Relaxed structures: BiSbSe2Te

Sheets with different numbers of (0001) layers were taken from layered BiSbSe2Te, stacked as in the bulk. Indices refer to the conventional cell of the ordered crystal (R3m). Each sheet stands free in vacuum, and its atoms and in-plane lattice relaxed.

A sheet of BiSbSe2Te (R3m), 1 layer, relaxed in PBE+D3(BJ) (VASP):
5
Lattice="4.1354 0 0 -2.0677 3.5814 0 0 0 20.0413" pbc="T T F"
Te 0 0 6.477
Bi 2.068 1.194 8.333
Se 0 2.388 10.25
Sb 0 0 12.071
Se 2.068 1.194 13.564

A sheet of BiSbSe2Te (R3m), 2 layers, relaxed in PBE+D3(BJ) (VASP):
10
Lattice="4.146 0 0 -2.073 3.5905 0 0 0 29.6465" pbc="T T F"
Te 0 0 6.449
Bi 2.073 1.197 8.298
Se 0 2.394 10.214
Sb 0 0 12.014
Se 2.073 1.197 13.519
Te 0 2.394 16.13
Bi 0 0 17.986
Se 2.073 1.197 19.896
Sb 0 2.394 21.713
Se 0 0 23.196

A sheet of BiSbSe2Te (R3m), 3 layers, relaxed in PBE+D3(BJ) (VASP):
15
Lattice="4.1512 0 0 -2.0756 3.595 0 0 0 39.2517" pbc="T T F"
Te 0 0 6.449
Bi 2.076 1.198 8.293
Se 0 2.397 10.209
Sb 0 0 12
Se 2.076 1.198 13.504
Te 0 2.397 16.095
Bi 0 0 17.944
Se 2.076 1.198 19.86
Sb 0 2.397 21.655
Se 0 0 23.155
Te 2.076 1.198 25.75
Bi 0 2.397 27.603
Se 0 0 29.511
Sb 2.076 1.198 31.325
Se 0 2.397 32.807
